Crystal record: Ca4AgAuN2 (C2/m)

This crystal was derived from Ca2AgN (Cmcm) by making a 2 + 2 superlattice of Ag and Au (001) planes (on the ordered crystal's own axes).

Method
VASP relaxed the cell in r2SCAN, with PBE PAW potentials (N, Ca_sv, Ag, Au), a 520 eV cutoff, Gaussian smearing of 0.02 eV. A copy was also relaxed with PBEsol (VASP), the machine-learned potential PET-OMAD-S and SG4 (VASP).

Computing times, on virtual CPUs of a shared Intel Xeon server
Method | k-points | One run
r2SCAN (VASP) | 7×7×3 | 4.7 min on 12 CPUs
PBEsol (VASP) | 7×7×3 | 3.2 min on 6 CPUs
SG4 (VASP) | 7×7×3 | 3.1 min on 8 CPUs
HSE06 (VASP) | 4×4×2 | 41 min on 16 CPUs
PET-OMAD-S | n/a | under 1 s on 1 CPU
One run is the wall time to compute the 16-atom cell from scratch, at fixed geometry with those k-points, plus any analysis of its bands, orbitals and charges, which differs between methods.

SG4 is a GGA for solids, built on the semiclassical atom's expansion to fourth order.

Structure
Monoclinic, C2/m (No. 12), with a = 18.265 Å, b = 3.566 Å, c = 9.834 Å, β = 90.0°
N 4i (0.3080, 0, 0.624), 4i (0.3058, 0, 0.126)
Ca 4i (0.1039, 0, 0.382), 4i (0.1067, 0, 0.868), 4i (0.2824, 0, 0.375), 4i (0.7155, 0, 0.125)
Au 4i (0.4610, 0, 0.372)
Ag 4i (0.5383, 0, 0.123)

Properties
Method | Formation energy (eV/atom) | Volume per atom (Å³) | Bulk modulus (GPa)
r2SCAN | −0.833 | 20.01 | n/a
PBEsol | −0.763 | 19.42 | n/a
PET-OMAD-S | −0.759 | 19.35 | 57
SG4 | −0.653 | 19.50 | n/a

It has no band gap in r2SCAN.

Stability
At 0 K, PET-OMAD-S finds it unstable, with imaginary vibration in a supercell of 64 atoms (down to 33i cm⁻¹).